Relaxed structures: Hf3ZnGa3

Films of Hf3ZnGa3 were cut with (001) or (100) faces. Each has the bulk's composition, and bare surfaces. Indices refer to the conventional cell of the ordered crystal (C2/m). The in-plane lattice was held at the bulk's, and all atoms relaxed.

Hf3ZnGa3 (C2/m), relaxed in PBEsol:
{"group": "C2/m", "cell": {"a": 10.025, "b": 3.934, "c": 13.039, "beta": 108.94}, "sites": [["Ga", "4i", 0.0167, 0.5, 0.2256], ["Ga", "4i", 0.1158, 0.5, 0.0734], ["Ga", "4i", 0.1315, 0.5, 0.5437], ["Hf", "4i", 0.0145, 0, 0.3718], ["Hf", "4i", 0.1077, 0, 0.9218], ["Hf", "4i", 0.2397, 0, 0.2237], ["Zn", "4i", 0.2321, 0.5, 0.3847]]}

The (001) surface of Hf3ZnGa3 (C2/m), 12.3 Å film, relaxed in r2SCAN:
14
Lattice="3.9605 0 0 -1.9802 5.0406 0 0 0 23.5229" pbc="T T F"
Ga 0 4.362 6.296
Hf 0 1.463 6.678
Hf 1.98 3.588 8.306
Ga 1.98 0.769 8.369
Hf 0 1.427 10.179
Zn 0 4.34 10.364
Ga 1.98 3.244 11.181
Ga 1.98 1.012 12.341
Zn 1.98 4.957 13.158
Hf 0 2.829 13.344
Hf 1.98 0.669 15.217
Ga 1.98 3.488 15.154
Hf 0 2.794 16.844
Ga 1.98 4.935 17.226

The (001) surface of Hf3ZnGa3 (C2/m), 12.3 Å film, relaxed in PBEsol:
14
Lattice="3.9345 0 0 -1.9672 5.0124 0 0 0 23.5229" pbc="T T F"
Ga 0 4.36 6.311
Hf 0 1.495 6.714
Hf 1.967 3.572 8.32
Ga 1.967 0.774 8.388
Hf 0 1.424 10.184
Zn 0 4.319 10.363
Ga 1.967 3.231 11.191
Ga 1.967 1.001 12.332
Zn 1.967 4.926 13.16
Hf 0 2.809 13.339
Ga 1.967 3.458 15.135
Hf 1.967 0.661 15.203
Hf 0 2.738 16.808
Ga 1.967 4.885 17.212

The (100) surface of Hf3ZnGa3 (C2/m), 9.5 Å film, relaxed in r2SCAN:
28
Lattice="3.9605 0 0 0 13.1144 0 0 0 22.2872" pbc="T T F"
Zn 0 7.109 6.473
Hf 1.98 9.085 6.697
Ga 0 10.799 7.517
Ga 0 4.721 7.594
Hf 1.98 12.67 7.861
Ga 0 1.292 8.628
Hf 1.98 6.585 8.574
Ga 0 8.502 8.694
Hf 1.98 3.282 8.999
Hf 1.98 10.086 9.846
Ga 0 12.051 9.793
Ga 0 5.091 10.142
Hf 1.98 0.456 10.909
Zn 0 2.543 10.88
Zn 1.98 5.662 11.408
Hf 0 7.749 11.379
Ga 1.98 3.114 12.146
Hf 0 11.233 12.441
Ga 1.98 9.268 12.495
Hf 0 4.923 13.288
Ga 1.98 12.817 13.593
Hf 0 1.619 13.713
Ga 1.98 6.913 13.659
Hf 0 8.649 14.426
Ga 1.98 3.484 14.693
Ga 1.98 10.52 14.77
Hf 0 12.234 15.59
Zn 1.98 1.096 15.814

The (100) surface of Hf3ZnGa3 (C2/m), 9.5 Å film, relaxed in PBEsol:
28
Lattice="3.9345 0 0 0 13.039 0 0 0 22.2872" pbc="T T F"
Zn 0 7.042 6.496
Hf 1.967 9.023 6.736
Ga 0 10.731 7.539
Ga 0 4.662 7.589
Hf 1.967 12.592 7.886
Ga 0 1.294 8.634
Hf 1.967 6.53 8.573
Ga 0 8.437 8.713
Hf 1.967 3.263 9.038
Hf 1.967 10.023 9.846
Ga 0 11.977 9.806
Ga 0 5.059 10.136
Hf 1.967 0.459 10.908
Zn 0 2.522 10.892
Zn 1.967 5.636 11.395
Hf 0 7.699 11.379
Ga 1.967 3.099 12.151
Hf 0 11.174 12.441
Ga 1.967 9.219 12.481
Hf 0 4.895 13.249
Ga 1.967 12.76 13.574
Hf 0 1.628 13.715
Ga 1.967 6.864 13.653
Hf 0 8.605 14.402
Ga 1.967 3.496 14.698
Ga 1.967 10.466 14.748
Hf 0 12.174 15.552
Zn 1.967 1.116 15.791
